Computed properties of Hf2Mo2CN2 (Imm2)

Hf2Mo2CN2 was derived from Hf2Nb2CN2 (Imm2; itself made from Nb4N3 by substitution) by replacing Nb by Mo.

Method
The geometry is from r2SCAN (500 eV cutoff) under symmetry constraints. Values from the hybrid HISS, PBEsol and the machine-learned potential PET-OMat-S follow a separate relaxation.

Computing times, on virtual CPUs of a shared AMD EPYC server
Method | k-points | One run
r2SCAN | 11×11×11 | 2.5 min on 1 CPU
PBEsol | 11×11×11 | 94 s on 1 CPU
r2SCAN+SOC | 11×11×11 | 2.8 min on 2 CPUs
HISS | 9×9×9 | 64 s on 8 CPUs
PET-OMat-S | n/a | under 1 s on 1 CPU
One run is the wall time to compute the 7-atom cell from scratch, at fixed geometry with those k-points, plus any analysis of its bands, orbitals and charges, which differs between methods.

The formation energy's elemental references include diamond-cubic C. HISS tends to make a metal's bands too wide and its moments too large, so a GGA is often nearer to measurement. HISS is a doubly range-separated hybrid on PBE, with exact exchange only at middle range. The density of states is a broadened average over interpolated bands, and can be 20% or more from the value at the Fermi level itself.

Structure
{"space_group": "Imm2 (No. 44)", "abc_angstrom": [4.372, 4.458, 8.802], "angles": [90, 90, 90], "sites": [["C", "2b", 0.5, 0, 0.2491], ["N", "2b", 0, 0.5, 0.2533], ["N", "2a", 0, 0, 0.9953], ["Mo", "2b", 0.5, 0, 0.006], ["Mo", "2a", 0, 0, 0.2416], ["Hf", "2a", 0, 0, 0.7545], ["Hf", "2b", 0, 0.5, 0.0002]]}

Properties
Property | r2SCAN | HISS | PBEsol | PET-OMat-S
Formation energy (eV/atom) | −0.825 | n/a | −0.838 | −0.798
Volume per atom (Å³) | 12.25 | 12.00 | 12.02 | 12.33
Bulk modulus (GPa) | n/a | n/a | 268 | 242
Density of states at E_F (states/eV per atom) | 0.44 | 0.31 | 0.47 | n/a
Shear modulus (GPa) | n/a | n/a | 137 | 129
Debye temperature from elasticity (K) | n/a | n/a | 496 | 484
Highest phonon at Γ (cm⁻¹) | 620 | n/a | 631 | 629

It has no band gap in r2SCAN, and the states at the Fermi level are mainly Mo d and Hf d. It has none in HISS either.

Stability
At 0 K, r2SCAN finds no imaginary vibration at the zone centre.